Relaxed structures: LuVO4

In LuVO4, every V atom was replaced by Nb or Ta. Each began in the structure of LuVO4, and the atoms and the lattice relaxed within its symmetry.

LuVO4 (Cmcm), relaxed in r2SCAN+D3(BJ)-ATM:
{"group": "Cmcm", "cell": {"a": 5.759, "b": 8.539, "c": 6.905}, "sites": [["Lu", "4a", 0, 0, 0], ["O", "8f", 0, 0.253, 0.5519], ["O", "8g", 0.2438, 0.0235, 0.25], ["V", "4c", 0, 0.3642, 0.75]]}

LuNbO4 (Cmcm), relaxed in PBEsol:
{"group": "Cmcm", "cell": {"a": 6.048, "b": 8.926, "c": 6.863}, "sites": [["Lu", "4a", 0, 0, 0], ["Nb", "4c", 0, 0.3606, 0.75], ["O", "8f", 0, 0.2417, 0.5379], ["O", "8g", 0.236, 0.0234, 0.25]]}

LuTaO4 (Cmcm), relaxed in PBEsol:
{"group": "Cmcm", "cell": {"a": 6.055, "b": 8.919, "c": 6.878}, "sites": [["Lu", "4a", 0, 0, 0], ["O", "8f", 0, 0.2412, 0.5375], ["O", "8g", 0.2363, 0.0236, 0.25], ["Ta", "4c", 0, 0.361, 0.75]]}

LuTaO4 (Cmcm), relaxed in r2SCAN+D3(BJ)-ATM:
{"group": "Cmcm", "cell": {"a": 6.078, "b": 8.837, "c": 6.88}, "sites": [["Lu", "4a", 0, 0, 0], ["O", "8f", 0, 0.2441, 0.5367], ["O", "8g", 0.2365, 0.0211, 0.25], ["Ta", "4c", 0, 0.3639, 0.75]]}

LuTaO4 (Cmcm), held on the lattice of LuVO4, relaxed in r2SCAN:
{"group": "Cmcm", "cell": {"a": 5.764, "b": 8.594, "c": 6.925}, "sites": [["Lu", "4a", 0, 0, 0], ["O", "8f", 0, 0.2497, 0.5292], ["O", "8g", 0.2365, 0.0105, 0.25], ["Ta", "4c", 0, 0.3632, 0.75]]}

LuTaO4 (Cmcm), held on the lattice of LuVO4, relaxed in PBEsol:
{"group": "Cmcm", "cell": {"a": 5.743, "b": 8.604, "c": 6.902}, "sites": [["Lu", "4a", 0, 0, 0], ["O", "8f", 0, 0.2487, 0.5283], ["O", "8g", 0.2363, 0.0105, 0.25], ["Ta", "4c", 0, 0.3623, 0.75]]}
